Relaxed structures: In2NAs

Biaxial strain was applied to In2NAs in the (11-20) plane. Positive strain is tensile. Indices refer to the conventional cell of the ordered crystal (R3m). The atoms and the rest of the lattice relaxed, so that the only stress is the imposed one.

In2NAs (R3m), -0.5% biaxial strain in the (11-20) plane, relaxed in PBE (VASP):
{"group": "Cm", "cell": {"a": 6.772, "b": 3.947, "c": 7.009, "beta": 108.79}, "sites": [["As", "2a", 0.0047, 0.5, 0.5105], ["In", "2a", 0.1087, 0, 0.3273], ["In", "2a", 0.1374, 0.5, 0.9137], ["N", "2a", 0.4993, 0.5, 0.9985]]}

In2NAs (R3m), +0.5% biaxial strain in the (11-20) plane, relaxed in PBE (VASP):
{"group": "Cm", "cell": {"a": 6.84, "b": 3.912, "c": 7.079, "beta": 108.79}, "sites": [["As", "2a", 0.4976, 0, 0.4895], ["In", "2a", 0.3618, 0, 0.0867], ["In", "2a", 0.3907, 0.5, 0.6735], ["N", "2a", 0.4998, 0.5, 0.0003]]}

In2NAs (R3m), +1% biaxial strain in the (11-20) plane, relaxed in PBE (VASP):
{"group": "Cm", "cell": {"a": 6.874, "b": 3.893, "c": 7.114, "beta": 108.79}, "sites": [["As", "2a", 0.4987, 0, 0.4895], ["In", "2a", 0.3615, 0, 0.0868], ["In", "2a", 0.3903, 0.5, 0.674], ["N", "2a", 0.4994, 0.5, 0.9997]]}

In2NAs (R3m), +1% biaxial strain in the (11-20) plane, other dimensions held, relaxed in PBE (VASP):
{"group": "Cm", "cell": {"a": 6.874, "b": 3.929, "c": 7.114, "beta": 108.79}, "sites": [["As", "2a", 0.4978, 0, 0.4902], ["In", "2a", 0.3619, 0, 0.0867], ["In", "2a", 0.3906, 0.5, 0.6735], ["N", "2a", 0.4996, 0.5, 0.9996]]}
